Relaxed structures: BaSi2

Biaxial strain was applied to BaSi2 in the (11-20) plane. Positive strain is tensile. The atoms and the rest of the lattice relaxed, so that the only stress is the imposed one.

BaSi2 (P6/mmm), relaxed in MS-B86bl (VASP):
{"group": "P6/mmm", "cell": {"a": 4.108, "c": 5.121}, "sites": [["Ba", "1a", 0, 0, 0], ["Si", "2d", "1/3", "2/3", 0.5]]}

BaSi2 (P6/mmm), relaxed in M06-SX (VASP):
{"group": "P6/mmm", "cell": {"a": 4.095, "c": 5.107}, "sites": [["Ba", "1a", 0, 0, 0], ["Si", "2d", "1/3", "2/3", 0.5]]}

BaSi2 (P6/mmm), -1% biaxial strain in the (11-20) plane, relaxed in r2SCAN (our DFT code):
{"group": "Cmmm", "cell": {"a": 4.182, "b": 7.061, "c": 5.065}, "sites": [["Ba", "2a", 0, 0, 0], ["Si", "4j", 0, 0.3314, 0.5]]}

BaSi2 (P6/mmm), -1% biaxial strain in the (11-20) plane, relaxed in PBEsol (VASP):
{"group": "Cmmm", "cell": {"a": 4.146, "b": 7.017, "c": 4.945}, "sites": [["Ba", "2a", 0, 0, 0], ["Si", "4j", 0, 0.3317, 0.5]]}

BaSi2 (P6/mmm), -1% biaxial strain in the (11-20) plane, relaxed in MS-B86bl (VASP):
{"group": "Cmmm", "cell": {"a": 4.149, "b": 7.045, "c": 5.069}, "sites": [["Ba", "2a", 0, 0, 0], ["Si", "4j", 0, 0.3319, 0.5]]}

BaSi2 (P6/mmm), -1% biaxial strain in the (11-20) plane, relaxed in M06-SX (VASP):
{"group": "Cmmm", "cell": {"a": 4.149, "b": 7.024, "c": 5.053}, "sites": [["Ba", "2a", 0, 0, 0], ["Si", "4j", 0, 0.3317, 0.5]]}

BaSi2 (P6/mmm), -1% biaxial strain in the (11-20) plane, relaxed in HSE06 (our DFT code):
{"group": "Cmmm", "cell": {"a": 4.173, "b": 7.04, "c": 5.048}, "sites": [["Ba", "2a", 0, 0, 0], ["Si", "4j", 0, 0.3313, 0.5]]}

BaSi2 (P6/mmm), -2% biaxial strain in the (11-20) plane, relaxed in r2SCAN (our DFT code) (doubtful: the k-mesh, or the interpolation on it, may be too coarse):
{"group": "Cmmm", "cell": {"a": 4.207, "b": 6.99, "c": 5.014}, "sites": [["Ba", "2a", 0, 0, 0], ["Si", "4j", 0, 0.3305, 0.5]]}

BaSi2 (P6/mmm), -2% biaxial strain in the (11-20) plane, relaxed in PBEsol (VASP):
{"group": "Cmmm", "cell": {"a": 4.177, "b": 6.946, "c": 4.895}, "sites": [["Ba", "2a", 0, 0, 0], ["Si", "4j", 0, 0.3307, 0.5]]}

BaSi2 (P6/mmm), -2% biaxial strain in the (11-20) plane, relaxed in MS-B86bl (VASP):
{"group": "Cmmm", "cell": {"a": 4.183, "b": 6.974, "c": 5.018}, "sites": [["Ba", "2a", 0, 0, 0], ["Si", "4j", 0, 0.3307, 0.5]]}

BaSi2 (P6/mmm), -2% biaxial strain in the (11-20) plane, relaxed in M06-SX (VASP):
{"group": "Cmmm", "cell": {"a": 4.183, "b": 6.954, "c": 5.002}, "sites": [["Ba", "2a", 0, 0, 0], ["Si", "4j", 0, 0.3305, 0.5]]}

BaSi2 (P6/mmm), -2% biaxial strain in the (11-20) plane, relaxed in HSE06 (our DFT code):
{"group": "Cmmm", "cell": {"a": 4.198, "b": 6.969, "c": 4.997}, "sites": [["Ba", "2a", 0, 0, 0], ["Si", "4j", 0, 0.3304, 0.5]]}

BaSi2 (P6/mmm), -3% biaxial strain in the (11-20) plane, relaxed in r2SCAN (our DFT code) (doubtful: the k-mesh, or the interpolation on it, may be too coarse):
{"group": "Cmmm", "cell": {"a": 4.238, "b": 6.919, "c": 4.962}, "sites": [["Ba", "2a", 0, 0, 0], ["Si", "4j", 0, 0.3295, 0.5]]}

BaSi2 (P6/mmm), -3% biaxial strain in the (11-20) plane, relaxed in PBEsol (VASP):
{"group": "Cmmm", "cell": {"a": 4.207, "b": 6.875, "c": 4.845}, "sites": [["Ba", "2a", 0, 0, 0], ["Si", "4j", 0, 0.3297, 0.5]]}

BaSi2 (P6/mmm), -3% biaxial strain in the (11-20) plane, relaxed in LDA (GPAW):
{"group": "Cmmm", "cell": {"a": 4.183, "b": 6.836, "c": 4.82}, "sites": [["Ba", "2a", 0, 0, 0], ["Si", "4j", 0, 0.3298, 0.5]]}

BaSi2 (P6/mmm), -3% biaxial strain in the (11-20) plane, relaxed in MS-B86bl (VASP):
{"group": "Cmmm", "cell": {"a": 4.213, "b": 6.903, "c": 4.967}, "sites": [["Ba", "2a", 0, 0, 0], ["Si", "4j", 0, 0.3297, 0.5]]}

BaSi2 (P6/mmm), -3% biaxial strain in the (11-20) plane, relaxed in M06-SX (VASP):
{"group": "Cmmm", "cell": {"a": 4.199, "b": 6.883, "c": 4.951}, "sites": [["Ba", "2a", 0, 0, 0], ["Si", "4j", 0, 0.3299, 0.5]]}

BaSi2 (P6/mmm), -3% biaxial strain in the (11-20) plane, relaxed in HSE06 (our DFT code):
{"group": "Cmmm", "cell": {"a": 4.226, "b": 6.898, "c": 4.946}, "sites": [["Ba", "2a", 0, 0, 0], ["Si", "4j", 0, 0.3293, 0.5]]}

BaSi2 (P6/mmm), -3% biaxial strain in the (11-20) plane, other dimensions held, relaxed in r2SCAN (our DFT code):
{"group": "Cmmm", "cell": {"a": 4.118, "b": 6.919, "c": 4.962}, "sites": [["Ba", "2a", 0, 0, 0], ["Si", "4j", 0, 0.3311, 0.5]]}

BaSi2 (P6/mmm), -3% biaxial strain in the (11-20) plane, other dimensions held, relaxed in PBEsol (VASP):
{"group": "Cmmm", "cell": {"a": 4.092, "b": 6.875, "c": 4.845}, "sites": [["Ba", "2a", 0, 0, 0], ["Si", "4j", 0, 0.3313, 0.5]]}

BaSi2 (P6/mmm), -3% biaxial strain in the (11-20) plane, other dimensions held, relaxed in MS-B86bl (VASP):
{"group": "Cmmm", "cell": {"a": 4.108, "b": 6.903, "c": 4.967}, "sites": [["Ba", "2a", 0, 0, 0], ["Si", "4j", 0, 0.3313, 0.5]]}

BaSi2 (P6/mmm), -3% biaxial strain in the (11-20) plane, other dimensions held, relaxed in M06-SX (VASP):
{"group": "Cmmm", "cell": {"a": 4.097, "b": 6.883, "c": 4.951}, "sites": [["Ba", "2a", 0, 0, 0], ["Si", "4j", 0, 0.331, 0.5]]}

BaSi2 (P6/mmm), -3% biaxial strain in the (11-20) plane, other dimensions held, relaxed in HSE06 (our DFT code):
{"group": "Cmmm", "cell": {"a": 4.106, "b": 6.898, "c": 4.946}, "sites": [["Ba", "2a", 0, 0, 0], ["Si", "4j", 0, 0.3311, 0.5]]}
